Ti3TaNb2Mo3Al3 (Cmm2)

This crystal was built from TiNbMoAl (P4mm) by replacing 33.3% of the Nb by Ta in an ordered pattern.

How was it computed?
r2SCAN: meta-GGA DFT (our DFT code), gave the structure
HSE06: hybrid DFT (our DFT code), relaxed for itself
PBEsol: plane-wave DFT (our DFT code), relaxed for itself
PET-OMAD-S: machine-learned potential, relaxed for itself

Computing times, on virtual CPUs of a shared AMD EPYC server
Method | k-points | One run
r2SCAN (our DFT code) | 7×5×7 | 2.2 min on 1 CPU
PBEsol (our DFT code) | 7×5×7 | 1.9 min on 1 CPU
TPSS (VASP) | 7×5×7 | not given
HSE06 (our DFT code) | 7×5×7 | 94 s on 8 CPUs
PET-OMAD-S | n/a | under 1 s on 1 CPU
One run is the wall time to compute the 12-atom cell from scratch, at fixed geometry with those k-points, plus any analysis of its bands, orbitals and charges, which differs between methods.

HSE06 tends to make a metal's bands too wide and its moments too large, so a GGA is often nearer to measurement. The density of states is a broadened average over interpolated bands, and can be 20% or more from the value at the Fermi level itself.

What does the calculation predict?
Property | r2SCAN | HSE06 | PBEsol | PET-OMAD-S
Formation energy (eV/atom) | −0.316 | −0.338 | −0.282 | −0.279
Volume per atom (Å³) | 16.39 | 16.28 | 16.04 | 16.06
Bulk modulus (GPa) | n/a | 167 | 166 | 154
Density of states within 0.4 eV of E_F (states/eV per atom) | 0.53 | 0.37 | 0.56 | n/a
Shear modulus (GPa) | n/a | 88 | 78 | 70
Debye temperature from elasticity (K) | n/a | 449 | 424 | 400

It has no band gap in r2SCAN, and the states at the Fermi level are mainly Ti d, Nb d and Mo d. It has none in HSE06 either.

What is known of its stability?
At 0 K, r2SCAN finds no imaginary vibration at the zone centre.

Where are the atoms?
The crystal is orthorhombic (Cmm2). Its primitive cell in POSCAR format:
Ti3TaNb2Mo3Al3
1.0
0 -4.6236 0
-6.1335 0 0
0 2.3118 -6.9356
Al Ti Ta Nb Mo
3 3 1 2 3
Direct
0.5 0.2575 0
0.8333 0.2585 0.6665
0.1667 0.2585 0.3335
0 0.9998 0
0.333 0.9997 0.6661
0.667 0.9997 0.3339
0 0.5246 0
0.3341 0.5235 0.6682
0.6659 0.5235 0.3318
0.5 0.7651 0
0.8333 0.7651 0.6667
0.1667 0.7651 0.3333